Relaxed structures: Au3Ag3Al2

One point defect at a time was put into Au3Ag3Al2: Au-on-Ag antisite; O interstitial. The perfect cell has 24 atoms. Its lattice was held, and the atoms relaxed.

Au3Ag3Al2 (P-62m), relaxed in r2SCAN+D4:
{"group": "P-62m", "cell": {"a": 7.307, "c": 2.886}, "sites": [["Ag", "3f", 0, 0.2308, 0], ["Al", "2c", "1/3", "2/3", 0], ["Au", "3g", 0, 0.5994, 0.5]]}

A neutral Au-on-Ag antisite in Au3Ag3Al2 (P-62m), 24-atom cell, relaxed in r2SCAN:
{"group": "Amm2", "cell": {"a": 8.674, "b": 12.724, "c": 7.346}, "sites": [["Ag", "4c", 0.3326, 0, 0.2286], ["Ag", "4d", 0, 0.1145, 0.8884], ["Ag", "8f", 0.3344, 0.1156, 0.8842], ["Al", "4d", 0, 0.1634, 0.4968], ["Al", "8f", 0.3335, 0.167, 0.4993], ["Au", "2a", 0, 0, 0.2393], ["Au", "2b", 0.5, 0, 0.5958], ["Au", "4c", 0.1686, 0, 0.6049], ["Au", "4e", 0.5, 0.1995, 0.1996], ["Au", "8f", 0.1668, 0.2025, 0.1987]]}

A neutral Au-on-Ag antisite in Au3Ag3Al2 (P-62m), 24-atom cell, relaxed in PBEsol:
{"group": "Amm2", "cell": {"a": 8.755, "b": 12.511, "c": 7.223}, "sites": [["Ag", "4c", 0.3323, 0, 0.2327], ["Ag", "4d", 0, 0.1165, 0.8856], ["Ag", "8f", 0.3344, 0.1174, 0.8825], ["Al", "4d", 0, 0.164, 0.4975], ["Al", "8f", 0.3335, 0.1669, 0.4993], ["Au", "2a", 0, 0, 0.2418], ["Au", "2b", 0.5, 0, 0.5993], ["Au", "4c", 0.1687, 0, 0.6072], ["Au", "4e", 0.5, 0.1981, 0.1985], ["Au", "8f", 0.1669, 0.2006, 0.1971]]}

A neutral Au-on-Ag antisite in Au3Ag3Al2 (P-62m), 24-atom cell, relaxed in r2SCAN+D4:
{"group": "Amm2", "cell": {"a": 8.658, "b": 12.656, "c": 7.307}, "sites": [["Ag", "4c", 0.3326, 0, 0.7707], ["Ag", "4d", 0, 0.1149, 0.1122], ["Ag", "8f", 0.3344, 0.1158, 0.1159], ["Al", "4d", 0, 0.1635, 0.5031], ["Al", "8f", 0.3335, 0.1669, 0.5007], ["Au", "2a", 0, 0, 0.7612], ["Au", "2b", 0.5, 0, 0.4035], ["Au", "4c", 0.1685, 0, 0.3949], ["Au", "4e", 0.5, 0.1993, 0.8005], ["Au", "8f", 0.1669, 0.2022, 0.8015]]}

A neutral O interstitial in Au3Ag3Al2 (P-62m), 24-atom cell, relaxed in r2SCAN:
{"group": "P-6", "cell": {"a": 7.346, "c": 8.674}, "sites": [["Ag", "3j", 0.1039, 0.4362, 0], ["Ag", "6l", 0.0986, 0.4457, 0.3253], ["Al", "1a", 0, 0, 0], ["Al", "1e", "2/3", "1/3", 0], ["Al", "2g", 0, 0, 0.3219], ["Al", "2i", "2/3", "1/3", 0.3047], ["Au", "3k", 0.2841, 0.2696, 0.5], ["Au", "6l", 0.3326, 0.2646, 0.1663], ["O", "1f", "2/3", "1/3", 0.5]]}

A neutral O interstitial in Au3Ag3Al2 (P-62m), 24-atom cell, relaxed in PBEsol:
{"group": "P-6", "cell": {"a": 7.223, "c": 8.755}, "sites": [["Ag", "3j", 0.1008, 0.4346, 0], ["Ag", "6l", 0.097, 0.441, 0.3239], ["Al", "1a", 0, 0, 0], ["Al", "1e", "2/3", "1/3", 0], ["Al", "2g", 0, 0, 0.326], ["Al", "2i", "2/3", "1/3", 0.305], ["Au", "3k", 0.2914, 0.2752, 0.5], ["Au", "6l", 0.3309, 0.2661, 0.1656], ["O", "1f", "2/3", "1/3", 0.5]]}

A neutral O interstitial in Au3Ag3Al2 (P-62m), 24-atom cell, relaxed in r2SCAN+D4:
{"group": "P-6", "cell": {"a": 7.307, "c": 8.658}, "sites": [["Ag", "3j", 0.1033, 0.436, 0], ["Ag", "6l", 0.0983, 0.4448, 0.3257], ["Al", "1a", 0, 0, 0], ["Al", "1e", "2/3", "1/3", 0], ["Al", "2g", 0, 0, 0.322], ["Al", "2i", "2/3", "1/3", 0.3045], ["Au", "3k", 0.2854, 0.2692, 0.5], ["Au", "6l", 0.3323, 0.265, 0.1662], ["O", "1f", "2/3", "1/3", 0.5]]}
